Relaxed structures: Mg14NbCu

One point defect at a time was put into Mg14NbCu: Mg vacancy (next to 10 Mg and 2 Nb); Mg vacancy (next to 2 Cu and 10 Mg); H interstitial. The perfect cell has 48 atoms. Its lattice was held, and the atoms relaxed.

Mg14NbCu (P-6m2), relaxed in r2SCAN:
{"group": "P-6m2", "cell": {"a": 6.228, "c": 9.928}, "sites": [["Cu", "1f", "2/3", "1/3", 0.5], ["Mg", "2g", 0, 0, 0.2424], ["Mg", "3j", 0.1704, 0.3407, 0], ["Mg", "3k", 0.1651, 0.3302, 0.5], ["Mg", "6n", 0.5079, 0.0159, 0.2529], ["Nb", "1e", "2/3", "1/3", 0]]}

Mg14NbCu (P-6m2), relaxed in PBEsol:
{"group": "P-6m2", "cell": {"a": 6.217, "c": 9.874}, "sites": [["Cu", "1f", "2/3", "1/3", 0.5], ["Mg", "2g", 0, 0, 0.2437], ["Mg", "3j", 0.1699, 0.3398, 0], ["Mg", "3k", 0.1653, 0.3307, 0.5], ["Mg", "6n", 0.5083, 0.0166, 0.2524], ["Nb", "1e", "2/3", "1/3", 0]]}

A neutral Mg vacancy (next to 10 Mg and 2 Nb) in Mg14NbCu (P-6m2), 48-atom cell, relaxed in r2SCAN:
{"group": "Amm2", "cell": {"a": 9.928, "b": 18.684, "c": 10.787}, "sites": [["Cu", "2b", 0.5, 0, 0.9974], ["Cu", "4e", 0.5, 0.1673, 0.499], ["Mg", "2b", 0.5, 0, 0.501], ["Mg", "4c", 0.2282, 0, 0.6571], ["Mg", "4c", 0.2534, 0, 0.1585], ["Mg", "4d", 0, 0.0799, 0.2597], ["Mg", "4d", 0, 0.0867, 0.7528], ["Mg", "4d", 0, 0.1655, 0.998], ["Mg", "4d", 0, 0.2485, 0.7544], ["Mg", "4e", 0.5, 0.0811, 0.7473], ["Mg", "4e", 0.5, 0.0851, 0.2527], ["Mg", "4e", 0.5, 0.1645, 0.0012], ["Mg", "4e", 0.5, 0.2498, 0.7472], ["Mg", "8f", 0.2402, 0.1664, 0.167], ["Mg", "8f", 0.2472, 0.0865, 0.421], ["Mg", "8f", 0.2522, 0.0787, 0.9185], ["Mg", "8f", 0.2528, 0.1662, 0.6584], ["Mg", "8f", 0.2537, 0.2465, 0.4207], ["Nb", "2a", 0, 0, 0.001], ["Nb", "4d", 0, 0.1703, 0.5028]]}

A neutral Mg vacancy (next to 10 Mg and 2 Nb) in Mg14NbCu (P-6m2), 48-atom cell, relaxed in PBEsol:
{"group": "Amm2", "cell": {"a": 9.874, "b": 18.652, "c": 10.769}, "sites": [["Cu", "2b", 0.5, 0, 0.9951], ["Cu", "4e", 0.5, 0.1667, 0.4997], ["Mg", "2b", 0.5, 0, 0.5012], ["Mg", "4c", 0.229, 0, 0.6571], ["Mg", "4c", 0.2535, 0, 0.1578], ["Mg", "4d", 0, 0.08, 0.2588], ["Mg", "4d", 0, 0.0864, 0.7514], ["Mg", "4d", 0, 0.1654, 0.9981], ["Mg", "4d", 0, 0.2488, 0.7543], ["Mg", "4e", 0.5, 0.0811, 0.7475], ["Mg", "4e", 0.5, 0.0855, 0.2551], ["Mg", "4e", 0.5, 0.1638, 0.0014], ["Mg", "4e", 0.5, 0.2494, 0.7467], ["Mg", "8f", 0.2415, 0.1664, 0.167], ["Mg", "8f", 0.2443, 0.0861, 0.4217], ["Mg", "8f", 0.2514, 0.0786, 0.9184], ["Mg", "8f", 0.2523, 0.1663, 0.6582], ["Mg", "8f", 0.2541, 0.2461, 0.4209], ["Nb", "2a", 0, 0, 0.0001], ["Nb", "4d", 0, 0.1713, 0.503]]}

A neutral Mg vacancy (next to 2 Cu and 10 Mg) in Mg14NbCu (P-6m2), 48-atom cell, relaxed in r2SCAN:
{"group": "Amm2", "cell": {"a": 9.928, "b": 18.684, "c": 10.787}, "sites": [["Cu", "2b", 0.5, 0, 0.0083], ["Cu", "4e", 0.5, 0.1791, 0.5026], ["Mg", "2a", 0, 0, 0.495], ["Mg", "4c", 0.2372, 0, 0.668], ["Mg", "4c", 0.2527, 0, 0.1606], ["Mg", "4d", 0, 0.0814, 0.2542], ["Mg", "4d", 0, 0.086, 0.754], ["Mg", "4d", 0, 0.1667, 0.9977], ["Mg", "4d", 0, 0.2492, 0.7528], ["Mg", "4e", 0.5, 0.0823, 0.2513], ["Mg", "4e", 0.5, 0.0825, 0.716], ["Mg", "4e", 0.5, 0.1639, 0.9984], ["Mg", "4e", 0.5, 0.2485, 0.2501], ["Mg", "8f", 0.2435, 0.1652, 0.1683], ["Mg", "8f", 0.2501, 0.1686, 0.6606], ["Mg", "8f", 0.2524, 0.2463, 0.4217], ["Mg", "8f", 0.257, 0.079, 0.9184], ["Mg", "8f", 0.2634, 0.0869, 0.4264], ["Nb", "2a", 0, 0, 0.0001], ["Nb", "4d", 0, 0.166, 0.5008]]}

A neutral Mg vacancy (next to 2 Cu and 10 Mg) in Mg14NbCu (P-6m2), 48-atom cell, relaxed in PBEsol:
{"group": "Amm2", "cell": {"a": 9.874, "b": 18.652, "c": 10.769}, "sites": [["Cu", "2b", 0.5, 0, 0.0142], ["Cu", "4e", 0.5, 0.1801, 0.5016], ["Mg", "2a", 0, 0, 0.4956], ["Mg", "4c", 0.2381, 0, 0.6681], ["Mg", "4c", 0.2519, 0, 0.1604], ["Mg", "4d", 0, 0.0816, 0.2545], ["Mg", "4d", 0, 0.0858, 0.7541], ["Mg", "4d", 0, 0.1665, 0.9983], ["Mg", "4d", 0, 0.2497, 0.7528], ["Mg", "4e", 0.5, 0.0821, 0.2528], ["Mg", "4e", 0.5, 0.0826, 0.7087], ["Mg", "4e", 0.5, 0.1636, 0.9982], ["Mg", "4e", 0.5, 0.2488, 0.2501], ["Mg", "8f", 0.2448, 0.1649, 0.1685], ["Mg", "8f", 0.2488, 0.169, 0.6607], ["Mg", "8f", 0.2517, 0.2463, 0.4219], ["Mg", "8f", 0.2574, 0.0787, 0.9184], ["Mg", "8f", 0.2631, 0.087, 0.4274], ["Nb", "2a", 0, 0, 0.0001], ["Nb", "4d", 0, 0.1661, 0.5009]]}

A neutral H interstitial in Mg14NbCu (P-6m2), 48-atom cell, relaxed in r2SCAN:
49
Lattice="0 0 9.9279 0 10.787 0 -9.3418 -5.3935 0" pbc="T T T"
H 0 5.378 0.64
Mg -6.214 -0.039 2.409
Mg -3.128 5.354 2.409
Mg 0 10.73 2.412
Mg -7.853 -2.715 2.487
Mg -3.103 -0.125 2.499
Mg -7.718 2.695 2.506
Mg -4.744 2.701 2.51
Mg -1.489 2.678 2.487
Mg -6.239 5.268 2.499
Mg -4.597 8.095 2.51
Mg -1.624 8.089 2.506
Mg 0 5.221 2.619
Mg -4.664 0.835 4.95
Cu -6.245 3.566 4.949
Mg -4.678 6.229 4.95
Cu -3.097 8.959 4.949
Mg -6.261 -1.817 4.95
Mg -7.74 0.893 4.954
Mg -1.536 0.856 4.952
Cu 0 3.508 4.966
Mg -3.081 3.576 4.95
Mg -7.806 6.25 4.952
Mg -1.601 6.287 4.954
Mg 0 8.975 4.954
Mg 0 5.268 7.341
Mg -7.858 -2.694 7.413
Mg -3.108 -0.121 7.406
Mg -7.719 2.709 7.395
Mg -4.749 2.698 7.393
Mg -1.484 2.699 7.413
Mg -6.234 5.273 7.406
Mg -4.593 8.091 7.393
Mg -1.623 8.103 7.395
Mg -6.218 -0.044 7.486
Mg -3.124 5.35 7.486
Mg 0 10.739 7.494
Mg -6.214 -1.866 9.913
Mg -7.741 0.914 9.874
Mg -4.617 0.876 9.915
Mg -1.58 0.883 9.914
Nb -6.24 3.548 9.916
Mg -3.128 3.527 9.913
Nb 0 3.644 9.918
Mg -7.762 6.276 9.914
Mg -4.725 6.27 9.915
Mg -1.601 6.308 9.874
Nb -3.102 8.942 9.916
Mg 0 8.921 9.913

A neutral H interstitial in Mg14NbCu (P-6m2), 48-atom cell, relaxed in PBEsol:
49
Lattice="0 0 9.8744 0 10.7688 0 -9.3261 -5.3844 0" pbc="T T T"
H 0 5.362 0.642
Mg -6.206 -0.04 2.408
Mg -3.12 5.344 2.408
Mg 0 10.712 2.408
Mg -7.842 -2.71 2.467
Mg -3.097 -0.13 2.479
Mg -7.704 2.69 2.483
Mg -4.74 2.699 2.49
Mg -1.485 2.675 2.467
Mg -6.229 5.254 2.479
Mg -4.586 8.083 2.49
Mg -1.623 8.074 2.483
Mg 0 5.207 2.624
Mg -6.252 -1.817 4.922
Mg -4.651 0.834 4.922
Mg -7.724 0.9 4.932
Mg -1.535 0.856 4.925
Cu 0 3.494 4.943
Cu -6.236 3.559 4.921
Mg -3.074 3.567 4.922
Mg -7.791 6.241 4.925
Mg -4.676 6.218 4.922
Mg -1.602 6.285 4.932
Cu -3.09 8.943 4.921
Mg 0 8.959 4.925
Mg 0 5.258 7.313
Mg -7.848 -2.686 7.377
Mg -3.103 -0.123 7.37
Mg -6.204 -0.045 7.432
Mg -7.702 2.71 7.36
Mg -4.744 2.695 7.356
Mg -1.478 2.698 7.377
Mg -6.223 5.262 7.37
Mg -3.122 5.34 7.432
Mg -4.582 8.08 7.356
Mg -1.624 8.095 7.36
Mg 0 10.724 7.442
Mg -7.717 0.915 9.82
Mg -1.609 6.299 9.82
Mg -6.206 -1.857 9.859
Mg -4.613 0.874 9.862
Mg -1.575 0.876 9.86
Nb -6.226 3.545 9.861
Mg -3.12 3.527 9.859
Nb 0 3.628 9.865
Mg -7.751 6.26 9.86
Mg -4.714 6.258 9.862
Nb -3.1 8.929 9.861
Mg 0 8.907 9.858
